Computed properties of Tl2BaSn2Te4 (C2/m)

This crystal was derived from Cs2BaSn2Te4 (C2/m) by replacing Cs by Tl.

How was it computed?
HSE06: hybrid DFT (our DFT code), gave the structure
r2SCAN: meta-GGA DFT (our DFT code), relaxed for itself
r2SCAN+SOC: meta-GGA DFT (our DFT code), relaxed for itself
MACE-MPA-0: machine-learned potential, relaxed for itself

Computing times, on virtual CPUs of a shared AMD EPYC server
Method | k-points | One run
HSE06 (our DFT code) | 4×2×4 | 53 s on 2 CPUs
r2SCAN (our DFT code) | 6×3×6 | 91 s on 1 CPU
MS1 (VASP) | 6×3×6 | not given
r2SCAN+SOC (our DFT code) | 6×3×6 | 69 s on 4 CPUs
DD-RSH-CAM (our DFT code) | 3×2×3 | 59 s on 2 CPUs
MACE-MPA-0 | n/a | under 1 s on 1 CPU
One run is the wall time to compute the 9-atom cell from scratch, at fixed geometry with those k-points, plus any analysis of its bands, orbitals and charges, which differs between methods. One run of DD-RSH-CAM (our DFT code) leaves out the run for its permittivity. Semilocal runs correct the energies, forces and stresses of HSE06 (our DFT code) for a coarse k-mesh, and a single run's time leaves them out.

The HSE06 k-mesh is coarse, which can put its gap about 0.05 eV off.

Where are the atoms?
The crystal is monoclinic (C2/m). Its primitive cell in fractional coordinates:
a, b, c = 4.479, 8.996, 9.819 Å; α, β, γ = 118.91°, 103.18°, 90°
Sn 0.2915 0.9318 0.583
Sn 0.7085 0.0682 0.417
Te 0.2035 0.2806 0.407
Te 0.7965 0.7194 0.593
Te 0.4492 0.229 0.8983
Te 0.5508 0.771 0.1017
Tl 0.1115 0.5548 0.223
Tl 0.8885 0.4452 0.777
Ba 0 0 0

What does the calculation predict?
Band gap (eV): HSE06 gives 0.71, r2SCAN gives 0.61, r2SCAN+SOC gives 0.40
Formation energy (eV/atom): HSE06 gives −0.653, r2SCAN gives −0.675, r2SCAN+SOC gives −0.641, MACE-MPA-0 gives −0.607
Volume per atom (Å³): HSE06 gives 37.15, r2SCAN gives 37.11, r2SCAN+SOC gives 36.97, MACE-MPA-0 gives 38.17
Harmonic-mean hole mass (m_e): r2SCAN gives 0.21, r2SCAN+SOC gives 0.21
Highest TO phonon at Γ (cm⁻¹): HSE06 gives 151, r2SCAN gives 147, MACE-MPA-0 gives 138

In HSE06 the gap is indirect.

What is known of its stability?
At 0 K, HSE06 finds no imaginary vibration at the zone centre, though PBEsol in our DFT code finds a vibration that is very soft or unstable.